Relaxed structures: VWS3Se

Hydrostatic pressure was applied to VWS3Se. The atoms and the lattice relaxed at each pressure.

VWS3Se (P3m1), spin-polarized, relaxed in r2SCAN+D3(BJ)-ATM:
{"group": "P3m1", "cell": {"a": 3.209, "c": 24.94}, "sites": [["S", "1b", "1/3", "2/3", 0.4441], ["S", "1b", "1/3", "2/3", 0.8111], ["S", "1b", "1/3", "2/3", 0.9289], ["S", "1c", "2/3", "1/3", 0.1865], ["S", "1c", "2/3", "1/3", 0.5682], ["S", "1c", "2/3", "1/3", 0.686], ["Se", "1b", "1/3", "2/3", 0.3142], ["Se", "1c", "2/3", "1/3", 0.0564], ["V", "1b", "1/3", "2/3", 0.6271], ["V", "1c", "2/3", "1/3", 0.8699], ["W", "1b", "1/3", "2/3", 0.125], ["W", "1c", "2/3", "1/3", 0.3827]]}

VWS3Se (P3m1), at 2 GPa, spin-polarized, relaxed in r2SCAN+D3(BJ):
{"group": "P3m1", "cell": {"a": 3.186, "c": 24.006}, "sites": [["S", "1b", "1/3", "2/3", 0.4471], ["S", "1b", "1/3", "2/3", 0.8083], ["S", "1b", "1/3", "2/3", 0.9303], ["S", "1c", "2/3", "1/3", 0.1887], ["S", "1c", "2/3", "1/3", 0.5667], ["S", "1c", "2/3", "1/3", 0.6888], ["Se", "1b", "1/3", "2/3", 0.312], ["Se", "1c", "2/3", "1/3", 0.0534], ["V", "1b", "1/3", "2/3", 0.6278], ["V", "1c", "2/3", "1/3", 0.8691], ["W", "1b", "1/3", "2/3", 0.1247], ["W", "1c", "2/3", "1/3", 0.3832]]}

VWS3Se (P3m1), at 2 GPa, spin-polarized, relaxed in rVV10:
{"group": "P3m1", "cell": {"a": 3.231, "c": 24.163}, "sites": [["S", "1b", "1/3", "2/3", 0.4482], ["S", "1b", "1/3", "2/3", 0.8078], ["S", "1b", "1/3", "2/3", 0.9302], ["S", "1c", "2/3", "1/3", 0.1888], ["S", "1c", "2/3", "1/3", 0.567], ["S", "1c", "2/3", "1/3", 0.6895], ["Se", "1b", "1/3", "2/3", 0.3115], ["Se", "1c", "2/3", "1/3", 0.0519], ["V", "1b", "1/3", "2/3", 0.6284], ["V", "1c", "2/3", "1/3", 0.8687], ["W", "1b", "1/3", "2/3", 0.1242], ["W", "1c", "2/3", "1/3", 0.3838]]}

VWS3Se (P3m1), at 2 GPa, spin-polarized, relaxed in r2SCAN+D3(BJ)-ATM:
{"group": "P3m1", "cell": {"a": 3.19, "c": 24.16}, "sites": [["S", "1b", "1/3", "2/3", 0.4467], ["S", "1b", "1/3", "2/3", 0.8087], ["S", "1b", "1/3", "2/3", 0.93], ["S", "1c", "2/3", "1/3", 0.1882], ["S", "1c", "2/3", "1/3", 0.5671], ["S", "1c", "2/3", "1/3", 0.6884], ["Se", "1b", "1/3", "2/3", 0.3125], ["Se", "1c", "2/3", "1/3", 0.0538], ["V", "1b", "1/3", "2/3", 0.6278], ["V", "1c", "2/3", "1/3", 0.8691], ["W", "1b", "1/3", "2/3", 0.1246], ["W", "1c", "2/3", "1/3", 0.3832]]}

VWS3Se (P3m1), at 4 GPa, spin-polarized, relaxed in r2SCAN+D3(BJ):
{"group": "P3m1", "cell": {"a": 3.168, "c": 23.571}, "sites": [["S", "1b", "1/3", "2/3", 0.4487], ["S", "1b", "1/3", "2/3", 0.8069], ["S", "1b", "1/3", "2/3", 0.931], ["S", "1c", "2/3", "1/3", 0.1897], ["S", "1c", "2/3", "1/3", 0.5661], ["S", "1c", "2/3", "1/3", 0.6901], ["Se", "1b", "1/3", "2/3", 0.3109], ["Se", "1c", "2/3", "1/3", 0.0517], ["V", "1b", "1/3", "2/3", 0.6282], ["V", "1c", "2/3", "1/3", 0.8687], ["W", "1b", "1/3", "2/3", 0.1244], ["W", "1c", "2/3", "1/3", 0.3836]]}

VWS3Se (P3m1), at 4 GPa, spin-polarized, relaxed in rVV10:
{"group": "P3m1", "cell": {"a": 3.212, "c": 23.76}, "sites": [["S", "1b", "1/3", "2/3", 0.4496], ["S", "1b", "1/3", "2/3", 0.8067], ["S", "1b", "1/3", "2/3", 0.931], ["S", "1c", "2/3", "1/3", 0.1898], ["S", "1c", "2/3", "1/3", 0.5662], ["S", "1c", "2/3", "1/3", 0.6906], ["Se", "1b", "1/3", "2/3", 0.3104], ["Se", "1c", "2/3", "1/3", 0.0504], ["V", "1b", "1/3", "2/3", 0.6286], ["V", "1c", "2/3", "1/3", 0.8685], ["W", "1b", "1/3", "2/3", 0.124], ["W", "1c", "2/3", "1/3", 0.3841]]}

VWS3Se (P3m1), at 4 GPa, spin-polarized, relaxed in r2SCAN+D3(BJ)-ATM:
{"group": "P3m1", "cell": {"a": 3.173, "c": 23.684}, "sites": [["S", "1b", "1/3", "2/3", 0.4484], ["S", "1b", "1/3", "2/3", 0.8072], ["S", "1b", "1/3", "2/3", 0.9307], ["S", "1c", "2/3", "1/3", 0.1893], ["S", "1c", "2/3", "1/3", 0.5663], ["S", "1c", "2/3", "1/3", 0.6898], ["Se", "1b", "1/3", "2/3", 0.3113], ["Se", "1c", "2/3", "1/3", 0.052], ["V", "1b", "1/3", "2/3", 0.6281], ["V", "1c", "2/3", "1/3", 0.8688], ["W", "1b", "1/3", "2/3", 0.1244], ["W", "1c", "2/3", "1/3", 0.3836]]}

VWS3Se (P3m1), at 6 GPa, spin-polarized, relaxed in r2SCAN+D3(BJ):
{"group": "P3m1", "cell": {"a": 3.152, "c": 23.251}, "sites": [["S", "1b", "1/3", "2/3", 0.4499], ["S", "1b", "1/3", "2/3", 0.8061], ["S", "1b", "1/3", "2/3", 0.9316], ["S", "1c", "2/3", "1/3", 0.1904], ["S", "1c", "2/3", "1/3", 0.5655], ["S", "1c", "2/3", "1/3", 0.6911], ["Se", "1b", "1/3", "2/3", 0.31], ["Se", "1c", "2/3", "1/3", 0.0504], ["V", "1b", "1/3", "2/3", 0.6284], ["V", "1c", "2/3", "1/3", 0.8686], ["W", "1b", "1/3", "2/3", 0.1242], ["W", "1c", "2/3", "1/3", 0.3838]]}

VWS3Se (P3m1), at 6 GPa, spin-polarized, relaxed in rVV10:
{"group": "P3m1", "cell": {"a": 3.194, "c": 23.452}, "sites": [["S", "1b", "1/3", "2/3", 0.4508], ["S", "1b", "1/3", "2/3", 0.8058], ["S", "1b", "1/3", "2/3", 0.9315], ["S", "1c", "2/3", "1/3", 0.1906], ["S", "1c", "2/3", "1/3", 0.5657], ["S", "1c", "2/3", "1/3", 0.6915], ["Se", "1b", "1/3", "2/3", 0.3096], ["Se", "1c", "2/3", "1/3", 0.0492], ["V", "1b", "1/3", "2/3", 0.6288], ["V", "1c", "2/3", "1/3", 0.8684], ["W", "1b", "1/3", "2/3", 0.1239], ["W", "1c", "2/3", "1/3", 0.3843]]}

VWS3Se (P3m1), at 6 GPa, spin-polarized, relaxed in r2SCAN+D3(BJ)-ATM:
{"group": "P3m1", "cell": {"a": 3.157, "c": 23.339}, "sites": [["S", "1b", "1/3", "2/3", 0.4496], ["S", "1b", "1/3", "2/3", 0.8063], ["S", "1b", "1/3", "2/3", 0.9314], ["S", "1c", "2/3", "1/3", 0.1901], ["S", "1c", "2/3", "1/3", 0.5657], ["S", "1c", "2/3", "1/3", 0.6909], ["Se", "1b", "1/3", "2/3", 0.3104], ["Se", "1c", "2/3", "1/3", 0.0507], ["V", "1b", "1/3", "2/3", 0.6284], ["V", "1c", "2/3", "1/3", 0.8686], ["W", "1b", "1/3", "2/3", 0.1242], ["W", "1c", "2/3", "1/3", 0.3838]]}

VWS3Se (P3m1), at 8 GPa, spin-polarized, relaxed in r2SCAN+D3(BJ):
{"group": "P3m1", "cell": {"a": 3.137, "c": 22.99}, "sites": [["S", "1b", "1/3", "2/3", 0.4509], ["S", "1b", "1/3", "2/3", 0.8053], ["S", "1b", "1/3", "2/3", 0.9321], ["S", "1c", "2/3", "1/3", 0.191], ["S", "1c", "2/3", "1/3", 0.565], ["S", "1c", "2/3", "1/3", 0.6919], ["Se", "1b", "1/3", "2/3", 0.3093], ["Se", "1c", "2/3", "1/3", 0.0493], ["V", "1b", "1/3", "2/3", 0.6286], ["V", "1c", "2/3", "1/3", 0.8685], ["W", "1b", "1/3", "2/3", 0.124], ["W", "1c", "2/3", "1/3", 0.384]]}

VWS3Se (P3m1), at 8 GPa, spin-polarized, relaxed in rVV10:
{"group": "P3m1", "cell": {"a": 3.178, "c": 23.201}, "sites": [["S", "1b", "1/3", "2/3", 0.4517], ["S", "1b", "1/3", "2/3", 0.8051], ["S", "1b", "1/3", "2/3", 0.932], ["S", "1c", "2/3", "1/3", 0.1913], ["S", "1c", "2/3", "1/3", 0.5652], ["S", "1c", "2/3", "1/3", 0.6922], ["Se", "1b", "1/3", "2/3", 0.3088], ["Se", "1c", "2/3", "1/3", 0.0483], ["V", "1b", "1/3", "2/3", 0.6289], ["V", "1c", "2/3", "1/3", 0.8683], ["W", "1b", "1/3", "2/3", 0.1238], ["W", "1c", "2/3", "1/3", 0.3844]]}

VWS3Se (P3m1), at 8 GPa, spin-polarized, relaxed in r2SCAN+D3(BJ)-ATM:
{"group": "P3m1", "cell": {"a": 3.142, "c": 23.07}, "sites": [["S", "1b", "1/3", "2/3", 0.4506], ["S", "1b", "1/3", "2/3", 0.8056], ["S", "1b", "1/3", "2/3", 0.932], ["S", "1c", "2/3", "1/3", 0.1908], ["S", "1c", "2/3", "1/3", 0.5652], ["S", "1c", "2/3", "1/3", 0.6917], ["Se", "1b", "1/3", "2/3", 0.3096], ["Se", "1c", "2/3", "1/3", 0.0495], ["V", "1b", "1/3", "2/3", 0.6286], ["V", "1c", "2/3", "1/3", 0.8686], ["W", "1b", "1/3", "2/3", 0.1239], ["W", "1c", "2/3", "1/3", 0.384]]}
